Computed properties of Hf2N2Te (P-3m1)

Hf2N2Te was derived from Hf2N2S (P-3m1) by replacing S by Te.

Method
We optimised the atoms and lattice with plane-wave r2SCAN in VASP, keeping the symmetry. For comparison we relaxed it with PBEsol (VASP), the machine-learned potential SevenNet-0 and TPSS (VASP).

Computing times, on virtual CPUs of a shared Intel Xeon server
Method | k-points | One run
r2SCAN (VASP) | 13×13×6 | 2.6 min on 1 CPU
PBEsol (VASP) | 13×13×6 | 64 s on 1 CPU
TPSS (VASP) | 13×13×6 | 5.1 min on 2 CPUs
HSE06 (VASP) | 7×7×4 | 5.9 min on 16 CPUs
SevenNet-0 | n/a | under 1 s on 1 CPU
One run is the wall time to compute the 5-atom cell from scratch, at fixed geometry with those k-points, plus any analysis of its bands, orbitals and charges, which differs between methods.

The density of states is a broadened average over interpolated bands, and can be 20% or more from the value at the Fermi level itself.

Properties
Property | r2SCAN | PBEsol | SevenNet-0 | TPSS
Formation energy (eV/atom) | −1.704 | −1.584 | −1.466 | −1.493
Volume per atom (Å³) | 16.24 | 15.93 | 16.38 | 16.38
Bulk modulus (GPa) | 153 | 153 | 146 | n/a
Density of states at E_F (states/eV per atom) | 0.09 | 0.12 | n/a | 0.12
Shear modulus (GPa) | 79 | 77 | 50 | n/a
Debye temperature from elasticity (K) | 359 | 354 | 290 | n/a
Highest phonon at Γ (cm⁻¹) | n/a | 574 | 502 | n/a

It has no band gap in r2SCAN, and the states at the Fermi level are mainly Hf d and Te p.

Stability
At 0 K, PBEsol finds no imaginary vibration at the zone centre.

Structure
data_Hf2N2Te
_symmetry_space_group_name_H-M 'P-3m1'
_symmetry_Int_Tables_number 164
_cell_length_a 3.653
_cell_length_b 3.653
_cell_length_c 7.028
_cell_angle_alpha 90
_cell_angle_beta 90
_cell_angle_gamma 120
loop_
_atom_site_label
_atom_site_fract_x
_atom_site_fract_y
_atom_site_fract_z
N1 0.6667 0.3333 0.3749
Te1 0 0 0
Hf1 0.3333 0.6667 0.3201